Relaxed structures: Si3C

The amount of P in strained Si3C was varied, by putting it in place of one Si atom (next to 4 Si) in cells of 40, 16 and 8 atoms. In each cell the atoms and the lattice normal to the strained plane relaxed.

Si3C (P-4m2), under +1.2% of biaxial strain in the (001) plane, relaxed in LDA (ABINIT):
{"group": "P-4m2", "cell": {"a": 3.454, "c": 4.898}, "sites": [["C", "1d", 0, 0, 0.5], ["Si", "1b", 0.5, 0.5, 0], ["Si", "2g", 0, 0.5, 0.299]]}

P substituting for Si (next to 4 Si) in Si3C (P-4m2), under +1.2% of biaxial strain in the (001) plane, 3.33% P, relaxed in PBEsol (GPAW):
{"group": "I-4", "cell": {"a": 10.921, "c": 9.878}, "sites": [["C", "2c", 0, 0.5, 0.25], ["C", "2d", 0, 0.5, 0.75], ["C", "8g", 0.0986, 0.8017, 0.2534], ["C", "8g", 0.0989, 0.8017, 0.7468], ["P", "2b", 0, 0, 0.5], ["Si", "2a", 0, 0, 0], ["Si", "8g", 0.0493, 0.6494, 0.3513], ["Si", "8g", 0.05, 0.1494, 0.1506], ["Si", "8g", 0.0504, 0.6505, 0.8482], ["Si", "8g", 0.0507, 0.1506, 0.6465], ["Si", "8g", 0.0983, 0.3, 0.0005], ["Si", "8g", 0.1025, 0.3007, 0.4987], ["Si", "8g", 0.2474, 0.2496, 0.8492]]}

P substituting for Si (next to 4 Si) in Si3C (P-4m2), under +1.2% of biaxial strain in the (001) plane, 3.33% P, relaxed in LDA (CP2K):
{"group": "I-4", "cell": {"a": 10.921, "c": 9.725}, "sites": [["C", "2c", 0, 0.5, 0.25], ["C", "2d", 0, 0.5, 0.75], ["C", "8g", 0.0986, 0.8018, 0.2532], ["C", "8g", 0.0989, 0.8017, 0.747], ["P", "2b", 0, 0, 0.5], ["Si", "2a", 0, 0, 0], ["Si", "8g", 0.0494, 0.6494, 0.3518], ["Si", "8g", 0.05, 0.1494, 0.1498], ["Si", "8g", 0.0502, 0.6504, 0.8491], ["Si", "8g", 0.0507, 0.1508, 0.6464], ["Si", "8g", 0.0986, 0.3, 0.0005], ["Si", "8g", 0.1022, 0.3006, 0.4987], ["Si", "8g", 0.2477, 0.2498, 0.8499]]}

P substituting for Si (next to 4 Si) in Si3C (P-4m2), under +1.2% of biaxial strain in the (001) plane, 8.33% P, relaxed in PBEsol (GPAW):
{"group": "I-4m2", "cell": {"a": 6.907, "c": 9.814}, "sites": [["C", "8h", 0.2497, 0.2503, 0.25], ["P", "2a", 0, 0, 0], ["Si", "2b", 0, 0, 0.5], ["Si", "4f", 0, 0.5, 0.0028], ["Si", "8i", 0, 0.2483, 0.3498], ["Si", "8i", 0, 0.2536, 0.8493]]}

P substituting for Si (next to 4 Si) in Si3C (P-4m2), under +1.2% of biaxial strain in the (001) plane, 8.33% P, relaxed in LDA (CP2K):
{"group": "I-4m2", "cell": {"a": 6.907, "c": 9.65}, "sites": [["C", "8h", 0.2497, 0.2503, 0.75], ["P", "2a", 0, 0, 0], ["Si", "2b", 0, 0, 0.5], ["Si", "4f", 0, 0.5, 0.5032], ["Si", "8i", 0, 0.2483, 0.6497], ["Si", "8i", 0, 0.2543, 0.1503]]}

P substituting for Si (next to 4 Si) in Si3C (P-4m2), under +1.2% of biaxial strain in the (001) plane, 16.7% P, relaxed in PBEsol (GPAW):
{"group": "I-42m", "cell": {"a": 4.884, "c": 9.699}, "sites": [["C", "4d", 0, 0.5, 0.25], ["P", "2b", 0, 0, 0.5], ["Si", "2a", 0, 0, 0], ["Si", "8i", 0.2492, 0.2492, 0.6516]]}

P substituting for Si (next to 4 Si) in Si3C (P-4m2), under +1.2% of biaxial strain in the (001) plane, 16.7% P, relaxed in LDA (ABINIT):
{"group": "I-42m", "cell": {"a": 4.884, "c": 9.536}, "sites": [["C", "4d", 0, 0.5, 0.25], ["P", "2b", 0, 0, 0.5], ["Si", "2a", 0, 0, 0], ["Si", "8i", 0.2492, 0.2492, 0.6518]]}

P substituting for Si (next to 4 Si) in Si3C (P-4m2), under +1.2% of biaxial strain in the (001) plane, 16.7% P, relaxed in r2SCAN (VASP):
{"group": "I-42m", "cell": {"a": 4.884, "c": 9.704}, "sites": [["C", "4d", 0, 0.5, 0.25], ["P", "2b", 0, 0, 0.5], ["Si", "2a", 0, 0, 0], ["Si", "8i", 0.2493, 0.2493, 0.6508]]}
